Computed properties of WPt2S4Te2 (C2/m)

This crystal was derived from VPt2S4Te2 (C2/m; itself made from PtS2 by substitution) by replacing V by Zr, then replacing Zr by W.

How was it computed?
The geometry is from r2SCAN (VASP, 450 eV cutoff) under symmetry constraints. Values from PBEsol (VASP) and the machine-learned potential PET-OMat-S follow a separate relaxation.

Computing times, on virtual CPUs of a shared Intel Xeon server
Method | k-points | One run
r2SCAN (VASP) | 9×5×9 | not given
r2SCAN (GPAW) | 9×5×9 | 13 min on 8 CPUs
PBEsol (VASP) | 9×5×9 | not given
TASK (VASP) | 9×5×9 | not given
HSE06 (VASP) | 5×3×5 | not given
PET-OMat-S | n/a | under 1 s on 1 CPU
One run is the wall time to compute the 9-atom cell from scratch, at fixed geometry with those k-points, plus any analysis of its bands, orbitals and charges, which differs between methods.

A machine-learned potential finds that this structure, once disturbed, distorts and gains at least 58 meV per atom. The formation energy's elemental references include the S8 molecule. The density of states is a broadened average over interpolated bands, and can be 20% or more from the value at the Fermi level itself. A review of the runs doubts the band gap and density of states, as a missing or small moment may come from starting with too little spin, or none.

Where are the atoms?
Monoclinic, C2/m (No. 12), with a = 19.034 Å, b = 3.556 Å, c = 6.154 Å, β = 98.1°
S 4i (0.3946, 0, 0.168), 4i (0.7404, 0, 0.215)
W 2b (0, 1/2, 0)
Te 4i (0.0701, 0, 0.297)
Pt 4i (0.1727, 0, 0.030)

What is known of its stability?
At 0 K, PET-OMat-S finds it unstable, with imaginary vibration in a supercell of 72 atoms (down to 96i cm⁻¹).

What does the calculation predict?
Property | r2SCAN | PBEsol | PET-OMat-S
Formation energy (eV/atom) | −0.240 | −0.214 | −0.193
Volume per atom (Å³) | 22.91 | 21.24 | 24.13
Bulk modulus (GPa) | n/a | n/a | 25
Density of states at E_F (states/eV per atom) | 0.74 | 0.69 | n/a

It has no band gap in r2SCAN.